Computed properties of Sr3SnI8 (P3m1)

Sr3SnI8 was derived from Pb3SnI8 (P3m1; itself made from PbI2 by substitution) by replacing Pb by Sr.

Method
We optimised the atoms and lattice with plane-wave rev-vdW-DF2 in VASP, keeping the symmetry. We then ran the hybrid HSE06@PBE (GPAW) and r2SCAN (VASP) on the result.

Computing times, on virtual CPUs of a shared server
Method | k-points | One run
rev-vdW-DF2 (VASP) | 7×7×1 | not given
r2SCAN (VASP) | 7×7×1 | not given
HSE06@PBE (GPAW) | 4×4×1 | 1.8 min on 6 CPUs
One run is the wall time to compute the 12-atom cell from scratch, at fixed geometry with those k-points, plus any analysis of its bands, orbitals and charges, which differs between methods.

Spin-orbit coupling is left out of the properties listed below, though the crystal holds I. The formation energy's elemental references include the I2 molecule.

Structure
The crystal is trigonal (P3m1). Its primitive cell in extended XYZ format, in Å:
12
Lattice="4.6801 0 0 -2.34 4.0531 0 0 0 27.8492" pbc="T T T"
Sn 0 2.702 20.889
I 0 2.702 5.116
I 0 0 22.663
I 0 0 1.773
I 2.34 1.351 25.926
I 2.34 1.351 19.114
I 0 0 8.812
I 0 2.702 12.147
I 0 0 15.842
Sr 0 2.702 27.776
Sr 2.34 1.351 6.965
Sr 2.34 1.351 13.996

Sr has 6 I at 3.27 Å; Sn has 6 I at 3.23 Å.

Properties
Band gap (eV): rev-vdW-DF2 gives 1.91, HSE06@PBE gives 2.59, r2SCAN gives 2.22
Formation energy (eV/atom): rev-vdW-DF2 gives −1.724
Volume per atom (Å³): rev-vdW-DF2 gives 44.02
Harmonic-mean electron mass (m_e): rev-vdW-DF2 gives 0.434, r2SCAN gives 0.451

In rev-vdW-DF2 the gap is indirect; the valence edge is mainly I p and Sn s; the conduction edge is mainly Sn p.